Relaxed structures: Zr3Ni3Sb4

The amount of Sn in Zr3Ni3Sb4 was varied, by putting it in place of one Sb atom in cells of 40 and 20 atoms. In each cell the atoms and the lattice relaxed.

Zr3Ni3Sb4 (I-43d), relaxed in r2SCAN (VASP):
{"group": "I-43d", "cell": {"a": 9.094}, "sites": [["Ni", "12a", 0, 0.25, 0.375], ["Sb", "16c", 0.0811, 0.4189, 0.5811], ["Zr", "12b", 0, 0.25, 0.875]]}

Zr3Ni3Sb4 (I-43d), relaxed in LDA (CP2K):
{"group": "I-43d", "cell": {"a": 8.953}, "sites": [["Ni", "12a", 0, 0.25, 0.375], ["Sb", "16c", 0.0827, 0.4173, 0.5827], ["Zr", "12b", 0, 0.25, 0.875]]}

Sn substituting for Sb in Zr3Ni3Sb4 (I-43d), 6.25% Sn, relaxed in r2SCAN (VASP):
{"group": "R3", "cell": {"a": 12.895, "c": 15.683}, "sites": [["Ni", "9b", 0.0405, 0.2083, 0.4578], ["Ni", "9b", 0.0407, 0.8337, 0.2085], ["Ni", "9b", 0.0412, 0.2075, 0.9579], ["Ni", "9b", 0.0417, 0.8319, 0.7078], ["Sb", "3a", 0, 0, 0.1694], ["Sb", "3a", 0, 0, 0.4231], ["Sb", "3a", 0, 0, 0.918], ["Sb", "9b", 0.0535, 0.6072, 0.5268], ["Sb", "9b", 0.0543, 0.4468, 0.2768], ["Sb", "9b", 0.0543, 0.4468, 0.777], ["Sb", "9b", 0.0544, 0.608, 0.0273], ["Sn", "3a", 0, 0, 0.6708], ["Zr", "9b", 0.1652, 0.4571, 0.9581], ["Zr", "9b", 0.1654, 0.7087, 0.2094], ["Zr", "9b", 0.1659, 0.4577, 0.4571], ["Zr", "9b", 0.168, 0.709, 0.7084]]}

Sn substituting for Sb in Zr3Ni3Sb4 (I-43d), 6.25% Sn, relaxed in PBEsol (VASP):
{"group": "R3", "cell": {"a": 12.771, "c": 15.587}, "sites": [["Ni", "9b", 0.041, 0.2085, 0.458], ["Ni", "9b", 0.0412, 0.8338, 0.2085], ["Ni", "9b", 0.0418, 0.208, 0.9581], ["Ni", "9b", 0.0422, 0.8318, 0.7081], ["Sb", "3a", 0, 0, 0.1676], ["Sb", "3a", 0, 0, 0.4203], ["Sb", "3a", 0, 0, 0.9164], ["Sb", "9b", 0.0547, 0.6097, 0.5274], ["Sb", "9b", 0.055, 0.4453, 0.7774], ["Sb", "9b", 0.0553, 0.4459, 0.2774], ["Sb", "9b", 0.0553, 0.6101, 0.0277], ["Sn", "3a", 0, 0, 0.6683], ["Zr", "9b", 0.1649, 0.4571, 0.9576], ["Zr", "9b", 0.1664, 0.4584, 0.4572], ["Zr", "9b", 0.1669, 0.7088, 0.2096], ["Zr", "9b", 0.1686, 0.7092, 0.7088]]}

Sn substituting for Sb in Zr3Ni3Sb4 (I-43d), 6.25% Sn, relaxed in LDA (CP2K):
{"group": "R3", "cell": {"a": 12.683, "c": 15.462}, "sites": [["Ni", "9b", 0.0409, 0.2085, 0.4578], ["Ni", "9b", 0.0411, 0.8338, 0.2085], ["Ni", "9b", 0.0414, 0.2078, 0.958], ["Ni", "9b", 0.0419, 0.8322, 0.708], ["Sb", "3a", 0, 0, 0.1676], ["Sb", "3a", 0, 0, 0.4205], ["Sb", "3a", 0, 0, 0.9165], ["Sb", "9b", 0.0546, 0.6095, 0.5273], ["Sb", "9b", 0.0552, 0.4454, 0.7775], ["Sb", "9b", 0.0553, 0.6101, 0.0277], ["Sb", "9b", 0.0554, 0.4459, 0.2773], ["Sn", "3a", 0, 0, 0.6691], ["Zr", "9b", 0.1652, 0.4573, 0.958], ["Zr", "9b", 0.1663, 0.4583, 0.4572], ["Zr", "9b", 0.1664, 0.7087, 0.2097], ["Zr", "9b", 0.168, 0.709, 0.7085]]}

Sn substituting for Sb in Zr3Ni3Sb4 (I-43d), 12.5% Sn, relaxed in r2SCAN (VASP):
{"group": "R3", "cell": {"a": 12.949, "c": 7.793}, "sites": [["Ni", "9b", 0.1648, 0.4581, 0.5809], ["Ni", "9b", 0.1657, 0.7063, 0.081], ["Sb", "3a", 0, 0, 0.3479], ["Sb", "9b", 0.1138, 0.3882, 0.887], ["Sb", "9b", 0.1144, 0.7258, 0.387], ["Sn", "3a", 0, 0, 0.8503], ["Zr", "9b", 0.042, 0.8309, 0.0815], ["Zr", "9b", 0.042, 0.2116, 0.5832]]}

Sn substituting for Sb in Zr3Ni3Sb4 (I-43d), 12.5% Sn, relaxed in PBEsol (VASP):
{"group": "R3", "cell": {"a": 12.818, "c": 7.748}, "sites": [["Ni", "9b", 0.1653, 0.4577, 0.5815], ["Ni", "9b", 0.1659, 0.7068, 0.0816], ["Sb", "3a", 0, 0, 0.341], ["Sb", "9b", 0.1124, 0.389, 0.8882], ["Sb", "9b", 0.1128, 0.7234, 0.388], ["Sn", "3a", 0, 0, 0.843], ["Zr", "9b", 0.042, 0.8321, 0.0824], ["Zr", "9b", 0.0421, 0.2108, 0.5836]]}

Sn substituting for Sb in Zr3Ni3Sb4 (I-43d), 12.5% Sn, relaxed in LDA (CP2K):
{"group": "R3", "cell": {"a": 12.723, "c": 7.688}, "sites": [["Ni", "9b", 0.1654, 0.458, 0.5814], ["Ni", "9b", 0.1657, 0.7068, 0.0811], ["Sb", "3a", 0, 0, 0.3411], ["Sb", "9b", 0.1123, 0.3891, 0.8883], ["Sb", "9b", 0.113, 0.7233, 0.3881], ["Sn", "3a", 0, 0, 0.8439], ["Zr", "9b", 0.0419, 0.8318, 0.0821], ["Zr", "9b", 0.0423, 0.2105, 0.5842]]}
